LiTe2S (Cm)

LiTe2S was modelled from AgTe2S (Cm) by replacing Ag by Li.

How was it computed?
r2SCAN: meta-GGA DFT (our DFT code), gave the structure
HSE06: hybrid DFT (our DFT code), relaxed for itself

Computing times, on virtual CPUs of a shared AMD EPYC server
Method | k-points | One run
r2SCAN (our DFT code) | 11×11×6 | 1.8 min on 1 CPU
r2SCAN+SOC (our DFT code) | 11×11×6 | 1.8 min on 2 CPUs
HSE06 (our DFT code) | 9×9×5 | 89 s on 4 CPUs
HISS (our DFT code) | 9×9×5 | 77 s on 4 CPUs
One run is the wall time to compute the 4-atom cell from scratch, at fixed geometry with those k-points, plus any analysis of its bands, orbitals and charges, which differs between methods.

A machine-learned potential finds that this structure, once disturbed, distorts and gains at least 84 meV per atom. The formation energy's elemental references include the S8 molecule. The plasma energy is the unscreened one, from the bands' slopes on the Fermi surface, which was sampled on a fine grid of its own, and not on the k-mesh. It is not the plasmon's energy, which is shifted by transitions between bands. Among metals that have been measured, Drude fits to optical data mostly come within 10% of such values for simple and noble metals. They are up to about 40% lower for transition metals and their compounds, and lower still for strongly correlated ones. The mean over directions is a root mean square. The product ρλ of resistivity and mean free path follows from the Fermi surface alone, which was sampled on a fine grid of its own, and not on the k-mesh. It assumes one mean free path λ for all electrons, and gives neither ρ nor λ by itself. The smaller it is, the less resistivity a thin film's or wire's surfaces add. As a guide to real films it is rough: among metals that have been measured, fits to resistivity against thickness match it for some, and are larger for most, at times tenfold. The mean over directions is a harmonic one. HSE06 tends to make a metal's bands too wide and its moments too large, so a GGA is often nearer to measurement.

What does the calculation predict?
Property | r2SCAN | HSE06
Formation energy (eV/atom) | −0.358 | −0.295
Volume per atom (Å³) | 26.65 | 26.16
Drude plasma energy (mean over directions), in eV | 2.45 | n/a
Resistivity times mean free path, ρλ (mean over directions), in 10⁻¹⁶ Ω m² | 38.4 | n/a

It has no band gap in r2SCAN, and the states at the Fermi level are mainly Te p. It has none in HSE06 or HISS either.

What is known of its stability?
At 0 K, PBEsol in our DFT code finds almost no stiffness against one strain, though PBEsol in the program VASP finds no imaginary vibration at the zone centre.

Where are the atoms?
The crystal is monoclinic (Cm). Its primitive cell in fractional coordinates:
a, b, c = 4.61, 4.61, 7.122 Å; α, β, γ = 107.78°, 107.78°, 48.35°
S 0.3629 0.3629 0.7802
Li 0.9726 0.9726 0.9901
Te 0.7588 0.7588 0.2301
Te 0.4886 0.4886 0.5307